Relaxed structures: In8As7Sb

Biaxial strain was applied to In8As7Sb in the (001) plane. Positive strain is tensile. The atoms and the rest of the lattice relaxed, so that the only stress is the imposed one.

In8As7Sb (P-4m2), relaxed in PBEsol (our DFT code):
{"group": "P-4m2", "cell": {"a": 8.698, "c": 6.127}, "sites": [["As", "1a", 0, 0, 0], ["As", "2g", 0, 0.5, 0.0001], ["As", "4i", 0.2462, 0.2462, 0.5], ["In", "4j", 0, 0.2481, 0.2459], ["In", "4k", 0.2399, 0.5, 0.7374], ["Sb", "1b", 0.5, 0.5, 0]]}

In8As7Sb (P-4m2), relaxed in GAM (VASP):
{"group": "P-4m2", "cell": {"a": 8.981, "c": 6.331}, "sites": [["As", "1a", 0, 0, 0], ["As", "2g", 0, 0.5, 0.9994], ["As", "4i", 0.2466, 0.2466, 0.5], ["In", "4j", 0, 0.2478, 0.2465], ["In", "4k", 0.2403, 0.5, 0.7386], ["Sb", "1b", 0.5, 0.5, 0]]}

In8As7Sb (P-4m2), relaxed in r2SCAN+D3(BJ)-ATM (our DFT code):
{"group": "P-4m2", "cell": {"a": 8.694, "c": 6.128}, "sites": [["As", "1a", 0, 0, 0], ["As", "2g", 0, 0.5, 0.0001], ["As", "4i", 0.2461, 0.2461, 0.5], ["In", "4j", 0, 0.2481, 0.2458], ["In", "4k", 0.2399, 0.5, 0.7373], ["Sb", "1b", 0.5, 0.5, 0]]}

In8As7Sb (P-4m2), relaxed in HSE06 (our DFT code):
{"group": "P-4m2", "cell": {"a": 8.716, "c": 6.149}, "sites": [["As", "1a", 0, 0, 0], ["As", "2g", 0, 0.5, 0.9999], ["As", "4i", 0.2464, 0.2464, 0.5], ["In", "4j", 0, 0.248, 0.2462], ["In", "4k", 0.2403, 0.5, 0.7382], ["Sb", "1b", 0.5, 0.5, 0]]}

In8As7Sb (P-4m2), relaxed in HSE12 (our DFT code):
{"group": "P-4m2", "cell": {"a": 8.693, "c": 6.143}, "sites": [["As", "1a", 0, 0, 0], ["As", "2g", 0, 0.5, 0.9999], ["As", "4i", 0.2463, 0.2463, 0.5], ["In", "4j", 0, 0.2481, 0.246], ["In", "4k", 0.2402, 0.5, 0.7379], ["Sb", "1b", 0.5, 0.5, 0]]}

In8As7Sb (P-4m2), +1.2% biaxial strain in the (001) plane, relaxed in r2SCAN (our DFT code):
{"group": "P-4m2", "cell": {"a": 8.834, "c": 6.07}, "sites": [["As", "1a", 0, 0, 0], ["As", "2g", 0, 0.5, 0.0002], ["As", "4i", 0.2464, 0.2464, 0.5], ["In", "4j", 0, 0.248, 0.2461], ["In", "4k", 0.2398, 0.5, 0.7376], ["Sb", "1b", 0.5, 0.5, 0]]}

In8As7Sb (P-4m2), +1.2% biaxial strain in the (001) plane, relaxed in PBEsol (our DFT code):
{"group": "P-4m2", "cell": {"a": 8.802, "c": 6.037}, "sites": [["As", "1a", 0, 0, 0], ["As", "2g", 0, 0.5, 0.0004], ["As", "4i", 0.2465, 0.2465, 0.5], ["In", "4j", 0, 0.248, 0.2462], ["In", "4k", 0.2399, 0.5, 0.7376], ["Sb", "1b", 0.5, 0.5, 0]]}

In8As7Sb (P-4m2), +1.2% biaxial strain in the (001) plane, relaxed in GAM (VASP):
{"group": "P-4m2", "cell": {"a": 9.089, "c": 6.256}, "sites": [["As", "1a", 0, 0, 0], ["As", "2g", 0, 0.5, 0.9996], ["As", "4i", 0.2468, 0.2468, 0.5], ["In", "4j", 0, 0.2477, 0.2467], ["In", "4k", 0.2402, 0.5, 0.739], ["Sb", "1b", 0.5, 0.5, 0]]}

In8As7Sb (P-4m2), +1.2% biaxial strain in the (001) plane, relaxed in r2SCAN+D3(BJ)-ATM (our DFT code):
{"group": "P-4m2", "cell": {"a": 8.798, "c": 6.044}, "sites": [["As", "1a", 0, 0, 0], ["As", "2g", 0, 0.5, 0.0004], ["As", "4i", 0.2463, 0.2463, 0.5], ["In", "4j", 0, 0.248, 0.2461], ["In", "4k", 0.2398, 0.5, 0.7375], ["Sb", "1b", 0.5, 0.5, 0]]}

In8As7Sb (P-4m2), +1.2% biaxial strain in the (001) plane, relaxed in HSE06 (our DFT code):
{"group": "P-4m2", "cell": {"a": 8.821, "c": 6.076}, "sites": [["As", "1a", 0, 0, 0], ["As", "2g", 0, 0.5, 0.0006], ["As", "4i", 0.2465, 0.2465, 0.5], ["In", "4j", 0, 0.2477, 0.2464], ["In", "4k", 0.2402, 0.5, 0.7384], ["Sb", "1b", 0.5, 0.5, 0]]}

In8As7Sb (P-4m2), +1.2% biaxial strain in the (001) plane, relaxed in HSE12 (our DFT code):
{"group": "P-4m2", "cell": {"a": 8.798, "c": 6.062}, "sites": [["As", "1a", 0, 0, 0], ["As", "2g", 0, 0.5, 0.0005], ["As", "4i", 0.2464, 0.2464, 0.5], ["In", "4j", 0, 0.2477, 0.2463], ["In", "4k", 0.2402, 0.5, 0.7383], ["Sb", "1b", 0.5, 0.5, 0]]}

In8As7Sb (P-4m2), +2.4% biaxial strain in the (001) plane, relaxed in r2SCAN (our DFT code):
{"group": "P-4m2", "cell": {"a": 8.938, "c": 5.987}, "sites": [["As", "1a", 0, 0, 0], ["As", "2g", 0, 0.5, 0.0006], ["As", "4i", 0.2465, 0.2465, 0.5], ["In", "4j", 0, 0.2478, 0.2464], ["In", "4k", 0.2398, 0.5, 0.7378], ["Sb", "1b", 0.5, 0.5, 0]]}

In8As7Sb (P-4m2), +2.4% biaxial strain in the (001) plane, relaxed in PBEsol (our DFT code):
{"group": "P-4m2", "cell": {"a": 8.907, "c": 5.952}, "sites": [["As", "1a", 0, 0, 0], ["As", "2g", 0, 0.5, 0.0008], ["As", "4i", 0.2466, 0.2466, 0.5], ["In", "4j", 0, 0.2478, 0.2464], ["In", "4k", 0.2398, 0.5, 0.7378], ["Sb", "1b", 0.5, 0.5, 0]]}

In8As7Sb (P-4m2), +2.4% biaxial strain in the (001) plane, relaxed in GAM (VASP):
{"group": "P-4m2", "cell": {"a": 9.197, "c": 6.188}, "sites": [["As", "1a", 0, 0, 0], ["As", "2g", 0, 0.5, 0.9998], ["As", "4i", 0.2469, 0.2469, 0.5], ["In", "4j", 0, 0.2475, 0.247], ["In", "4k", 0.2402, 0.5, 0.7392], ["Sb", "1b", 0.5, 0.5, 0]]}

In8As7Sb (P-4m2), +2.4% biaxial strain in the (001) plane, relaxed in r2SCAN+D3(BJ)-ATM (our DFT code):
{"group": "P-4m2", "cell": {"a": 8.902, "c": 5.96}, "sites": [["As", "1a", 0, 0, 0], ["As", "2g", 0, 0.5, 0.0008], ["As", "4i", 0.2465, 0.2465, 0.5], ["In", "4j", 0, 0.2478, 0.2463], ["In", "4k", 0.2397, 0.5, 0.7376], ["Sb", "1b", 0.5, 0.5, 0]]}

In8As7Sb (P-4m2), +2.4% biaxial strain in the (001) plane, relaxed in HSE06 (our DFT code):
{"group": "P-4m2", "cell": {"a": 8.926, "c": 6.006}, "sites": [["As", "1a", 0, 0, 0], ["As", "2g", 0, 0.5, 0.0006], ["As", "4i", 0.2466, 0.2466, 0.5], ["In", "4j", 0, 0.2478, 0.2465], ["In", "4k", 0.24, 0.5, 0.7382], ["Sb", "1b", 0.5, 0.5, 0]]}

In8As7Sb (P-4m2), +2.4% biaxial strain in the (001) plane, relaxed in HSE12 (our DFT code):
{"group": "P-4m2", "cell": {"a": 8.902, "c": 5.981}, "sites": [["As", "1a", 0, 0, 0], ["As", "2g", 0, 0.5, 0.0009], ["As", "4i", 0.2466, 0.2466, 0.5], ["In", "4j", 0, 0.2475, 0.2466], ["In", "4k", 0.2402, 0.5, 0.7386], ["Sb", "1b", 0.5, 0.5, 0]]}

In8As7Sb (P-4m2), +3.6% biaxial strain in the (001) plane, relaxed in r2SCAN (our DFT code):
{"group": "P-4m2", "cell": {"a": 9.043, "c": 5.902}, "sites": [["As", "1a", 0, 0, 0], ["As", "2g", 0, 0.5, 0.001], ["As", "4i", 0.2467, 0.2467, 0.5], ["In", "4j", 0, 0.2476, 0.2466], ["In", "4k", 0.2397, 0.5, 0.7379], ["Sb", "1b", 0.5, 0.5, 0]]}

In8As7Sb (P-4m2), +3.6% biaxial strain in the (001) plane, relaxed in PBEsol (our DFT code):
{"group": "P-4m2", "cell": {"a": 9.011, "c": 5.864}, "sites": [["As", "1a", 0, 0, 0], ["As", "2g", 0, 0.5, 0.0013], ["As", "4i", 0.2468, 0.2468, 0.5], ["In", "4j", 0, 0.2477, 0.2467], ["In", "4k", 0.2398, 0.5, 0.738], ["Sb", "1b", 0.5, 0.5, 0]]}

In8As7Sb (P-4m2), +3.6% biaxial strain in the (001) plane, relaxed in GAM (VASP):
{"group": "P-4m2", "cell": {"a": 9.305, "c": 6.119}, "sites": [["As", "1a", 0, 0, 0], ["As", "2g", 0, 0.5, 0.0002], ["As", "4i", 0.2471, 0.2471, 0.5], ["In", "4j", 0, 0.2473, 0.2473], ["In", "4k", 0.2401, 0.5, 0.7395], ["Sb", "1b", 0.5, 0.5, 0]]}

In8As7Sb (P-4m2), +3.6% biaxial strain in the (001) plane, relaxed in r2SCAN+D3(BJ)-ATM (our DFT code):
{"group": "P-4m2", "cell": {"a": 9.007, "c": 5.873}, "sites": [["As", "1a", 0, 0, 0], ["As", "2g", 0, 0.5, 0.0012], ["As", "4i", 0.2466, 0.2466, 0.5], ["In", "4j", 0, 0.2477, 0.2465], ["In", "4k", 0.2397, 0.5, 0.7377], ["Sb", "1b", 0.5, 0.5, 0]]}

In8As7Sb (P-4m2), +3.6% biaxial strain in the (001) plane, relaxed in HSE06 (our DFT code):
{"group": "P-4m2", "cell": {"a": 9.03, "c": 5.925}, "sites": [["As", "1a", 0, 0, 0], ["As", "2g", 0, 0.5, 0.0009], ["As", "4i", 0.2468, 0.2468, 0.5], ["In", "4j", 0, 0.2476, 0.2467], ["In", "4k", 0.2399, 0.5, 0.7383], ["Sb", "1b", 0.5, 0.5, 0]]}

In8As7Sb (P-4m2), +3.6% biaxial strain in the (001) plane, relaxed in HSE12 (our DFT code):
{"group": "P-4m2", "cell": {"a": 9.007, "c": 5.9}, "sites": [["As", "1a", 0, 0, 0], ["As", "2g", 0, 0.5, 0.0013], ["As", "4i", 0.2468, 0.2468, 0.5], ["In", "4j", 0, 0.2474, 0.2469], ["In", "4k", 0.2401, 0.5, 0.7388], ["Sb", "1b", 0.5, 0.5, 0]]}

In8As7Sb (P-4m2), +3.6% biaxial strain in the (001) plane, other dimensions held, relaxed in r2SCAN (our DFT code):
{"group": "P-4m2", "cell": {"a": 9.043, "c": 6.158}, "sites": [["As", "1a", 0, 0, 0], ["As", "2g", 0, 0.5, 0.9998], ["As", "4i", 0.2467, 0.2467, 0.5], ["In", "4j", 0, 0.2477, 0.2466], ["In", "4k", 0.2399, 0.5, 0.7384], ["Sb", "1b", 0.5, 0.5, 0]]}

In8As7Sb (P-4m2), +3.6% biaxial strain in the (001) plane, other dimensions held, relaxed in PBEsol (our DFT code):
{"group": "P-4m2", "cell": {"a": 9.011, "c": 6.127}, "sites": [["As", "1a", 0, 0, 0], ["As", "2g", 0, 0.5, 0], ["As", "4i", 0.2468, 0.2468, 0.5], ["In", "4j", 0, 0.2477, 0.2467], ["In", "4k", 0.24, 0.5, 0.7385], ["Sb", "1b", 0.5, 0.5, 0]]}

In8As7Sb (P-4m2), +3.6% biaxial strain in the (001) plane, other dimensions held, relaxed in GAM (VASP):
{"group": "P-4m2", "cell": {"a": 9.305, "c": 6.33}, "sites": [["As", "1a", 0, 0, 0], ["As", "2g", 0, 0.5, 0.9991], ["As", "4i", 0.247, 0.247, 0.5], ["In", "4j", 0, 0.2474, 0.2472], ["In", "4k", 0.2403, 0.5, 0.7396], ["Sb", "1b", 0.5, 0.5, 0]]}

In8As7Sb (P-4m2), +3.6% biaxial strain in the (001) plane, other dimensions held, relaxed in r2SCAN+D3(BJ)-ATM (our DFT code):
{"group": "P-4m2", "cell": {"a": 9.007, "c": 6.128}, "sites": [["As", "1a", 0, 0, 0], ["As", "2g", 0, 0.5, 0], ["As", "4i", 0.2466, 0.2466, 0.5], ["In", "4j", 0, 0.2477, 0.2466], ["In", "4k", 0.2399, 0.5, 0.7383], ["Sb", "1b", 0.5, 0.5, 0]]}

In8As7Sb (P-4m2), +3.6% biaxial strain in the (001) plane, other dimensions held, relaxed in HSE06 (our DFT code):
{"group": "P-4m2", "cell": {"a": 9.03, "c": 6.148}, "sites": [["As", "1a", 0, 0, 0], ["As", "2g", 0, 0.5, 0.9999], ["As", "4i", 0.2468, 0.2468, 0.5], ["In", "4j", 0, 0.2477, 0.2468], ["In", "4k", 0.2401, 0.5, 0.7388], ["Sb", "1b", 0.5, 0.5, 0]]}

In8As7Sb (P-4m2), +3.6% biaxial strain in the (001) plane, other dimensions held, relaxed in HSE12 (our DFT code):
{"group": "P-4m2", "cell": {"a": 9.007, "c": 6.143}, "sites": [["As", "1a", 0, 0, 0], ["As", "2g", 0, 0.5, 0.9999], ["As", "4i", 0.2467, 0.2467, 0.5], ["In", "4j", 0, 0.2477, 0.2468], ["In", "4k", 0.2401, 0.5, 0.7388], ["Sb", "1b", 0.5, 0.5, 0]]}
